In2Ga2AsPSb2 (P2)

In2Ga2AsPSb2 was derived from InAlPSb (P2221; itself made from AlP by substitution) by replacing Al by Ga, then making a 1 + 1 superlattice of P and As (001) planes (on the ordered crystal's own axes).

Method
Structure relaxed by r2SCAN in the program VASP. Also run on that structure: the hybrid HSE06 (VASP). Relaxed separately: PBEsol (VASP).

Computing times, on virtual CPUs of a shared Intel Xeon server
Method | k-points | One run
r2SCAN (VASP) | 4×4×4 | not given
PBEsol (VASP) | 4×4×4 | not given
r2SCAN+D3(BJ) (GPAW) | 4×4×4 | 5 min on 4 CPUs
HSE06 (VASP) | 2×2×2 | not given
HSE12 (VASP) | 2×2×2 | not given
One run is the wall time to compute the 8-atom cell from scratch, at fixed geometry with those k-points, plus any analysis of its bands, orbitals and charges, which differs between methods.

Spin-orbit coupling is left out of the properties listed below, though the crystal holds Sb. The formation energy's elemental references include orthorhombic P. Optical values are for the mean permittivity over polarisations, from direct transitions, broadened by 0.1 eV or more, and lack excitons, local fields and phonons. They have a k-mesh of their own (6×6×6), which can leave them a few per cent off. In tests on known crystals, the index and extinction at 193 nm were typically 0.1 off, and at times 0.6.

Properties
Property | r2SCAN | HSE06 | PBEsol
Band gap (eV) | 0.00 | 0.36 | 0.00
Formation energy (eV/atom) | −0.265 | n/a | −0.126
Volume per atom (Å³) | 27.91 | n/a | 27.62
Reflectance at 589 nm (%) | 35.2 | n/a | 39.3
Refractive index at 589 nm | 3.68 | n/a | 3.97
Extinction coefficient at 193 nm | 2.40 | n/a | 2.30

It has no band gap in r2SCAN. The hybrid HSE12 in the program VASP disagrees on the band gap, giving 0.61 eV.

Stability
At 0 K, PBEsol finds no imaginary vibration at the zone centre.

Structure
data_In2Ga2AsPSb2
_symmetry_space_group_name_H-M 'P2'
_symmetry_Int_Tables_number 3
_cell_length_a 6.04
_cell_length_b 6.099
_cell_length_c 6.062
_cell_angle_alpha 90
_cell_angle_beta 90.21
_cell_angle_gamma 90
loop_
_atom_site_label
_atom_site_fract_x
_atom_site_fract_y
_atom_site_fract_z
Ga1 0.2449 0.0044 0.7275
As1 0.5 0.7701 0.5
P1 0 0.2301 0.5
In1 0.2457 0.4951 0.2709
Sb1 0 0.7687 0
Sb2 0.5 0.2323 0

In has 1 As at 2.66, 1 P at 2.60 and 2 Sb at 2.76 to 2.77 Å; Ga has 1 As at 2.52, 1 P at 2.44 and 2 Sb at 2.65 Å.